Computed properties of Ni5Al4Ge (P4/mmm)

This crystal was modelled from Co5Al4Si (P4/mmm) by replacing Si by Ge, then replacing Co by Ni.

PBEsol: plane-wave DFT (our DFT code), gave the structure
HSE06: hybrid DFT (our DFT code), relaxed for itself
MACE-MPA-0: machine-learned potential, relaxed for itself
LDA: plane-wave DFT (VASP), relaxed for itself

Computing times, on virtual CPUs of a shared Intel Xeon server
Method | k-points | One run
PBEsol (our DFT code) | 10×10×2 | 28 s on 1 CPU
LDA (VASP) | 10×10×2 | not given
r2SCAN (our DFT code) | 10×10×2 | 53 s on 1 CPU
MS-B86bl (VASP) | 10×10×2 | not given
HSE06 (our DFT code) | 10×10×2 | 2 min on 4 CPUs
MACE-MPA-0 | n/a | under 1 s on 1 CPU
PBEsol+DMFT (w2dynamics) | 12×12×2 | not given
One run is the wall time to compute the 10-atom cell from scratch, at fixed geometry with those k-points, plus any analysis of its bands, orbitals and charges, which differs between methods. DMFT's k-points and times are for primitive cells, which can have fewer atoms, and one run covers its bands and all the iterations of its loop.

PBEsol: This metal's shear constants change too much with the k-mesh or smearing to give. The properties listed below are for a state with no moment on Ni. HSE06 tends to make a metal's bands too wide and its moments too large, so a GGA is often nearer to measurement. The density of states is a broadened average over interpolated bands, and can be 20% or more from the value at the Fermi level itself.

The crystal is tetragonal (P4/mmm). Its primitive cell in POSCAR format:
Ni5Al4Ge
1.0
2.8958 0 0
0 2.8958 0
0 0 14.1242
Al Ge Ni
4 1 5
Direct
0.5 0.5 0.0997
0.5 0.5 0.9003
0.5 0.5 0.2984
0.5 0.5 0.7016
0.5 0.5 0.5
0 0 0
0 0 0.1998
0 0 0.8002
0 0 0.4001
0 0 0.5999

At 0 K, PBEsol finds no imaginary vibration at the zone centre.

Property | PBEsol | HSE06 | MACE-MPA-0 | LDA
Formation energy (eV/atom) | −0.570 | −0.606 | −0.541 | −0.601
Volume per atom (Å³) | 11.84 | 11.84 | 12.12 | 11.56
Bulk modulus (GPa) | 170 | n/a | 161 | n/a
Density of states at E_F (states/eV per atom) | 0.40 | 0.27 | n/a | 0.38
Highest phonon at Γ (cm⁻¹) | 375 | 363 | 345 | n/a

It has no band gap in PBEsol. It has none in HSE06 either. Dynamical mean-field theory (PBEsol+DMFT in w2dynamics; U = 8.5 eV and J = 0.93 eV on Ni d) describes the paramagnet at 600 K. Such results depend on U and J. The paramagnet is a Fermi liquid. It has a mass enhancement of 1.2 and no large unscreened d moment.